Crystal record: CaTlInBr4 (Cm)

CaTlInBr4 was modelled from CaTl2Br4 (C2/m) by replacing 50% of the Tl by In in an ordered pattern.

The geometry is from HSE06 (our DFT code, 420 eV cutoff) under symmetry constraints. Values from r2SCAN (our DFT code) and the machine-learned potential SevenNet-l3i5 follow a separate relaxation.

Computing times, on virtual CPUs of a shared AMD EPYC server
Method | k-points | One run
HSE06 (our DFT code) | 7×7×7 | 73 s on 8 CPUs
r2SCAN (our DFT code) | 7×7×7 | 2.6 min on 1 CPU
r2SCAN+rVV10 (our DFT code) | 7×7×7 | 3.1 min on 2 CPUs
TASK (VASP) | 7×7×7 | not given
DD-r2SCANH (our DFT code) | 4×4×4 | 2.8 min on 2 CPUs
SevenNet-l3i5 | n/a | under 1 s on 1 CPU
One run is the wall time to compute the 7-atom cell from scratch, at fixed geometry with those k-points, plus any analysis of its bands, orbitals and charges, which differs between methods. One run of DD-r2SCANH (our DFT code) leaves out the run for its permittivity.

Spin-orbit coupling is left out of the properties listed below, though the crystal holds Tl. The formation energy's elemental references include the Br2 molecule.

Band gap (eV): HSE06 gives 3.78, r2SCAN gives 3.24
Formation energy (eV/atom): HSE06 gives −1.465, r2SCAN gives −1.582, SevenNet-l3i5 gives −1.401
Volume per atom (Å³): HSE06 gives 37.35, r2SCAN gives 35.36, SevenNet-l3i5 gives 37.13
Bulk modulus (GPa): SevenNet-l3i5 gives 9
Harmonic-mean electron mass (m_e): r2SCAN gives 0.546
Harmonic-mean hole mass (m_e): r2SCAN gives 1.77

In HSE06 the gap is indirect. Local-orbital LDA in the program CP2K disagrees on the volume per atom, giving 31.12 Å³. TASK in the program VASP disagrees on the band gap, giving 4.89 eV.

At 0 K, HSE06 finds no imaginary vibration at the zone centre.

The crystal is monoclinic (Cm). Its primitive cell in POSCAR format:
CaTlInBr4
1.0
0 -4.315 0
-7.2693 2.1575 0.0476
-3.0386 2.1575 -8.3157
Ca Br In Tl
1 4 1 1
Direct
0.9989 0.998 0.9997
0.9657 0.2594 0.672
0.0364 0.7458 0.3271
0.6499 0.2413 0.0585
0.3491 0.7617 0.9365
0.6332 0.561 0.7054
0.3668 0.4327 0.3008

Ca has 6 Br at 2.86 to 2.95 Å; Tl has 3 Br at 3.20 to 3.30 Å; In has 3 Br at 3.16 to 3.21 Å.